Relaxed structures from a DFT study of β-Ga2O3 (C2/m) with Hf on 2.5% of the Ga sites (9.5×10²⁰ cm⁻³); periodic array of neutral dopants, site beside 6 O, at the undoped r2SCAN lattice

They can include metastable forms, forms that only their symmetry keeps from distorting, and reference structures, such as a clean host or a free molecule. Many lattices were held, and may come from another functional.

A doped cell (39 Ga, 1 Hf and 60 O atoms), relaxed in r2SCAN on the undoped crystal's lattice:
100
Lattice="4.7396 7.5993 5.6432 -4.7396 7.5993 -5.6432 -2.7772 0 11.2817" pbc="T T T"
Ga -4.039 7.597 -3.979
O -3.564 7.6 -2.209
Ga -3.919 6.079 -1.06
Ga -3.92 9.128 -1.06
O -2.04 3.031 -0.355
O -2.035 6.079 -0.355
O -2.04 9.128 -0.355
O -2.047 12.159 -0.334
O -4.082 7.606 0.331
Ga -2.208 4.555 1.033
Ga -2.208 7.604 1.033
Ga -2.22 10.635 1.052
O -0.307 1.516 1.377
O -0.312 4.541 1.371
O -0.312 7.618 1.371
O -0.307 10.643 1.377
O -0.304 13.679 1.36
Ga 0.703 3.03 1.66
Ga 0.631 6.079 1.671
Ga -5.342 7.636 1.682
Ga 0.703 9.129 1.66
Ga 0.7 12.161 1.664
O -2.596 3.044 2.201
O -2.581 6.079 2.192
O -2.596 9.115 2.201
O -2.589 12.158 2.205
O 1.184 3.046 3.431
O 1.198 6.079 3.421
O 1.184 9.113 3.431
O 1.175 12.158 3.434
O -4.926 7.601 3.456
Ga -2.091 3.048 3.966
Ga -2.105 6.079 3.969
Ga -2.091 9.111 3.966
Ga -2.076 12.148 3.959
O -1.092 1.53 4.262
O -1.093 4.567 4.252
O -1.093 7.592 4.252
O -1.092 10.629 4.262
O -1.101 13.679 4.279
Ga 0.81 4.562 4.589
Ga -5.307 6.079 4.605
Ga 0.81 7.597 4.589
Ga -5.3 9.12 4.6
Ga 0.819 10.63 4.583
O -3.414 3.048 5.293
O -3.421 6.079 5.296
O 2.693 7.599 5.309
O -3.414 9.111 5.293
O -3.417 12.143 5.275
O 0.64 3.041 5.985
O 0.643 6.079 5.985
O -5.488 7.598 5.987
O 0.64 9.118 5.985
O 0.658 12.153 5.974
Ga -3.593 4.578 6.69
Ga 2.519 6.079 6.699
Ga -3.593 7.581 6.69
Ga 2.519 9.123 6.695
Ga -3.581 10.569 6.681
O -1.681 1.508 7.029
O -1.686 4.563 7.026
O -1.686 7.596 7.026
O -1.681 10.651 7.029
O -1.584 13.679 7.046
Ga -0.685 3.043 7.297
Ga -0.678 6.079 7.305
Ga -0.685 9.116 7.297
Ga -0.602 12.122 7.325
O -3.964 3.064 7.848
O -3.973 6.079 7.848
O 2.151 7.6 7.848
O -3.964 9.094 7.848
O -3.949 12.082 7.911
O -0.202 3.031 9.072
O -0.209 6.079 9.09
O -0.202 9.128 9.072
O -0.187 12.157 9.099
Ga -3.49 3.048 9.621
Ga -3.488 6.079 9.616
Ga 2.664 7.61 9.602
Ga -3.49 9.111 9.621
Ga -3.465 12.127 9.703
O -2.464 1.545 9.919
O -2.486 4.561 9.903
O -2.486 7.598 9.903
O -2.464 10.614 9.919
O -2.48 13.679 9.851
Ga -0.593 4.539 10.204
Ga -0.593 7.62 10.204
Ga -0.56 10.638 10.243
O 1.323 7.615 10.918
O -0.724 3.052 11.641
O -0.794 6.079 11.641
O -0.724 9.107 11.641
O -0.749 12.16 11.631
Ga 1.158 9.19 12.324
Hf 1.162 6.079 12.403
O 0.791 7.676 13.554
Ga 1.275 7.631 15.347
